HfWTa2Si4 (Pm)

HfWTa2Si4 was modelled from HfWTi2Si4 (Pm; itself made from TiSi by substitution) by replacing Ti by Ta.

Method
Structure relaxed by PBEsol in the program VASP. Relaxed separately: the machine-learned potential PET-OMat-S.

Computing times, on virtual CPUs of a shared server
Method | k-points | One run
PBEsol (VASP) | 8×10×6 | 3.1 min on 2 CPUs
revTPSS (VASP) | 8×10×6 | 3.2 min on 4 CPUs
PET-OMat-S | n/a | under 1 s on 1 CPU
One run is the wall time to compute the 8-atom cell from scratch, at fixed geometry with those k-points, plus any analysis of its bands, orbitals and charges, which differs between methods.

The density of states is a broadened average over interpolated bands, and can be 20% or more from the value at the Fermi level itself.

Structure
data_HfWTa2Si4
_symmetry_space_group_name_H-M 'Pm'
_symmetry_Int_Tables_number 6
_cell_length_a 4.941
_cell_length_b 3.962
_cell_length_c 6.224
_cell_angle_alpha 90
_cell_angle_beta 91.44
_cell_angle_gamma 90
loop_
_atom_site_label
_atom_site_fract_x
_atom_site_fract_y
_atom_site_fract_z
Si1 0.8645 0.5 0.4647
Si2 0.14 0 0.5653
Si3 0.3449 0 0.023
Si4 0.6474 0.5 0.9499
Ta1 0.6381 0 0.6753
Ta2 0.8612 0 0.1783
Hf1 0.364 0.5 0.3228
W1 0.14 0.5 0.8208

Stability
At 0 K, PET-OMat-S finds no imaginary vibration in a supercell of 64 atoms.

Properties
Property | Method and value
Formation energy (eV/atom) | PBEsol gives −0.463, PET-OMat-S gives −0.417
Volume per atom (Å³) | PBEsol gives 15.23, PET-OMat-S gives 15.53
Bulk modulus (GPa) | PET-OMat-S gives 195
Density of states at E_F (states/eV per atom) | PBEsol gives 0.48

It has no band gap in PBEsol, and the states at the Fermi level are mainly Ta d and W d.